Relaxed structures: Cd2HgZnTe4

In Cd2HgZnTe4, a fraction x of the Cd atoms was replaced by Mg. Every composition used one cell of 16 atoms with 4 of these sites, and the atoms and the lattice relaxed.

Cd2HgZnTe4 (C2), relaxed in PBE (VASP):
{"group": "C2", "cell": {"a": 9.219, "b": 13.009, "c": 6.52, "beta": 134.99}, "sites": [["Cd", "2a", 0, 0.5, 0], ["Cd", "2b", 0, 0.2501, 0.5], ["Hg", "2b", 0, 0.7499, 0.5], ["Te", "4c", 0.2372, 0.1195, 0.4762], ["Te", "4c", 0.2388, 0.8806, 0.0016], ["Zn", "2a", 0, 0, 0]]}

Cd2HgZnTe4 (C2), relaxed in PBEsol+D3(BJ) (SIESTA):
{"group": "C2", "cell": {"a": 8.909, "b": 12.536, "c": 6.3, "beta": 134.99}, "sites": [["Cd", "2a", 0, 0.4998, 0], ["Cd", "2b", 0, 0.25, 0.5], ["Hg", "2b", 0, 0.7501, 0.5], ["Te", "4c", 0.2382, 0.8801, 0], ["Te", "4c", 0.2384, 0.1199, 0.4768], ["Zn", "2a", 0, 0.0002, 0]]}

MgCd3Hg2Zn2Te8 (C2), relaxed in PBEsol+D3(BJ) (SIESTA):
{"group": "C2", "cell": {"a": 8.893, "b": 12.554, "c": 8.898, "beta": 90.02}, "sites": [["Cd", "2b", 0, 0.4997, 0.5], ["Cd", "4c", 0.2497, 0.25, 0.7514], ["Hg", "2a", 0, 0.5006, 0], ["Hg", "2b", 0, 0.9996, 0.5], ["Mg", "2a", 0, 0.0002, 0], ["Te", "4c", 0.0116, 0.1294, 0.2491], ["Te", "4c", 0.0119, 0.6303, 0.7496], ["Te", "4c", 0.2489, 0.8709, 0.9876], ["Te", "4c", 0.2499, 0.3694, 0.4889], ["Zn", "4c", 0.2494, 0.25, 0.2498]]}

MgCdHgZnTe4 (C2), relaxed in PBE (VASP):
{"group": "C2", "cell": {"a": 9.194, "b": 12.925, "c": 6.502, "beta": 134.99}, "sites": [["Cd", "2b", 0, 0.2501, 0.5], ["Hg", "2b", 0, 0.7499, 0.5], ["Mg", "2a", 0, 0.5, 0], ["Te", "4c", 0.2401, 0.1178, 0.4822], ["Te", "4c", 0.242, 0.8822, 0.0018], ["Zn", "2a", 0, 0, 0]]}

MgCdHgZnTe4 (C2), relaxed in PBEsol+D3(BJ) (SIESTA):
{"group": "C2", "cell": {"a": 8.92, "b": 12.469, "c": 6.309, "beta": 134.98}, "sites": [["Cd", "2b", 0, 0.2501, 0.5], ["Hg", "2b", 0, 0.75, 0.5], ["Mg", "2a", 0, 0.4999, 0], ["Te", "4c", 0.2393, 0.1191, 0.4789], ["Te", "4c", 0.2394, 0.8808, 0.0001], ["Zn", "2a", 0, 0.0002, 0]]}

Mg3CdHg2Zn2Te8 (C2), relaxed in PBEsol+D3(BJ) (SIESTA):
{"group": "C2", "cell": {"a": 8.869, "b": 12.581, "c": 8.875, "beta": 90.05}, "sites": [["Cd", "2b", 0, 0.9996, 0.5], ["Hg", "4c", 0.2483, 0.2501, 0.2457], ["Mg", "2a", 0, 0.5001, 0], ["Mg", "4c", 0.2487, 0.75, 0.2537], ["Te", "4c", 0.0003, 0.62, 0.2601], ["Te", "4c", 0.0027, 0.1201, 0.7618], ["Te", "4c", 0.2379, 0.3796, 0.498], ["Te", "4c", 0.2399, 0.8802, 0.0051], ["Zn", "2a", 0, 0.9995, 0], ["Zn", "2b", 0, 0.5009, 0.5]]}

Mg2HgZnTe4 (C2), relaxed in PBE (VASP):
{"group": "C2", "cell": {"a": 9.134, "b": 12.93, "c": 6.459, "beta": 134.99}, "sites": [["Hg", "2b", 0, 0.7499, 0.5], ["Mg", "2a", 0, 0.5, 0], ["Mg", "2b", 0, 0.2501, 0.5], ["Te", "4c", 0.2366, 0.1193, 0.4824], ["Te", "4c", 0.2456, 0.8807, 0.0088], ["Zn", "2a", 0, 0, 0]]}

Mg2HgZnTe4 (C2), relaxed in PBEsol+D3(BJ) (SIESTA):
{"group": "C2", "cell": {"a": 8.866, "b": 12.589, "c": 6.271, "beta": 134.98}, "sites": [["Hg", "2b", 0, 0.75, 0.5], ["Mg", "2a", 0, 0.5001, 0], ["Mg", "2b", 0, 0.25, 0.5], ["Te", "4c", 0.2381, 0.1198, 0.4794], ["Te", "4c", 0.2413, 0.8802, 0.0033], ["Zn", "2a", 0, 0.9999, 0]]}
